Relaxed structures: Y3AlSe2

The outermost plane of Y on both faces of a (001) film of Y3AlSe2 was replaced by Sc, La or Lu. The film has 12 atoms in its cell. They relaxed, at the in-plane lattice that an earlier step gave it.

A (001) film of Y3AlSe2, about 13 Å thick (on the ordered crystal's own axes), relaxed in PBEsol (our DFT code):
12
Lattice="5.7876 0 0 0 3.9291 0 0 0 23.7237" pbc="T T F"
Se 2.894 0 6.517
Y 0 0 6.715
Y 2.894 1.965 8.617
Al 0 1.965 8.758
Se 2.894 0 10.771
Y 0 0 10.923
Y 2.894 1.965 12.801
Se 0 1.965 12.952
Al 2.894 0 14.965
Y 0 0 15.107
Y 2.894 1.965 17.009
Se 0 1.965 17.207

A (001) film of Y3AlSe2, about 13 Å thick (on the ordered crystal's own axes), relaxed in r2SCAN (VASP):
12
Lattice="5.7876 0 0 0 3.9291 0 0 0 23.7237" pbc="T T F"
Se 2.894 0 6.391
Y 0 0 6.616
Y 2.894 1.965 8.534
Al 0 1.965 8.674
Y 0 0 10.848
Se 2.894 0 10.776
Se 0 1.965 12.948
Y 2.894 1.965 12.876
Al 2.894 0 15.05
Y 0 0 15.19
Y 2.894 1.965 17.108
Se 0 1.965 17.333

A (001) film of Y3AlSe2, about 13 Å thick (on the ordered crystal's own axes), with Sc for the outermost Y, relaxed in PBEsol (our DFT code):
12
Lattice="5.7876 0 0 0 3.9291 0 0 0 23.6902" pbc="T T F"
Se 2.894 0 6.562
Sc 0 0 6.861
Y 2.894 1.965 8.596
Al 0 1.965 8.719
Se 2.894 0 10.767
Y 0 0 10.885
Y 2.894 1.965 12.805
Se 0 1.965 12.923
Al 2.894 0 14.971
Y 0 0 15.095
Sc 2.894 1.965 16.829
Se 0 1.965 17.128

A (001) film of Y3AlSe2, about 13 Å thick (on the ordered crystal's own axes), with Sc for the outermost Y, relaxed in r2SCAN (VASP):
12
Lattice="5.7876 0 0 0 3.9291 0 0 0 23.6902" pbc="T T F"
Se 2.894 0 6.443
Sc 0 0 6.769
Y 2.894 1.965 8.509
Al 0 1.965 8.641
Y 0 0 10.816
Se 2.894 0 10.769
Se 0 1.965 12.921
Y 2.894 1.965 12.874
Al 2.894 0 15.049
Y 0 0 15.181
Sc 2.894 1.965 16.921
Se 0 1.965 17.247

A (001) film of Y3AlSe2, about 13 Å thick (on the ordered crystal's own axes), with La for the outermost Y, relaxed in PBEsol (our DFT code):
12
Lattice="5.7876 0 0 0 3.9291 0 0 0 23.6902" pbc="T T F"
La 0 0 6.481
Se 2.894 0 6.534
Y 2.894 1.965 8.64
Al 0 1.965 8.703
Se 2.894 0 10.77
Y 0 0 10.892
Y 2.894 1.965 12.798
Se 0 1.965 12.921
Y 0 0 15.05
Al 2.894 0 14.987
Se 0 1.965 17.156
La 2.894 1.965 17.209

A (001) film of Y3AlSe2, about 13 Å thick (on the ordered crystal's own axes), with La for the outermost Y, relaxed in r2SCAN (VASP):
12
Lattice="5.7876 0 0 0 3.9291 0 0 0 23.6902" pbc="T T F"
La 0 0 6.379
Se 2.894 0 6.414
Al 0 1.965 8.621
Y 2.894 1.965 8.564
Y 0 0 10.82
Se 2.894 0 10.772
Se 0 1.965 12.918
Y 2.894 1.965 12.87
Y 0 0 15.126
Al 2.894 0 15.069
Se 0 1.965 17.277
La 2.894 1.965 17.311

A (001) film of Y3AlSe2, about 13 Å thick (on the ordered crystal's own axes), with Lu for the outermost Y, relaxed in PBEsol (our DFT code):
12
Lattice="5.7876 0 0 0 3.9291 0 0 0 23.6902" pbc="T T F"
Se 2.894 0 6.516
Lu 0 0 6.764
Y 2.894 1.965 8.6
Al 0 1.965 8.74
Se 2.894 0 10.759
Y 0 0 10.903
Y 2.894 1.965 12.787
Se 0 1.965 12.931
Al 2.894 0 14.95
Y 0 0 15.09
Lu 2.894 1.965 16.926
Se 0 1.965 17.174

A (001) film of Y3AlSe2, about 13 Å thick (on the ordered crystal's own axes), with Lu for the outermost Y, relaxed in r2SCAN (VASP):
12
Lattice="5.7876 0 0 0 3.9291 0 0 0 23.6902" pbc="T T F"
Se 2.894 0 6.391
Lu 0 0 6.672
Y 2.894 1.965 8.515
Al 0 1.965 8.657
Y 0 0 10.828
Se 2.894 0 10.765
Se 0 1.965 12.925
Y 2.894 1.965 12.862
Al 2.894 0 15.033
Y 0 0 15.175
Lu 2.894 1.965 17.019
Se 0 1.965 17.299
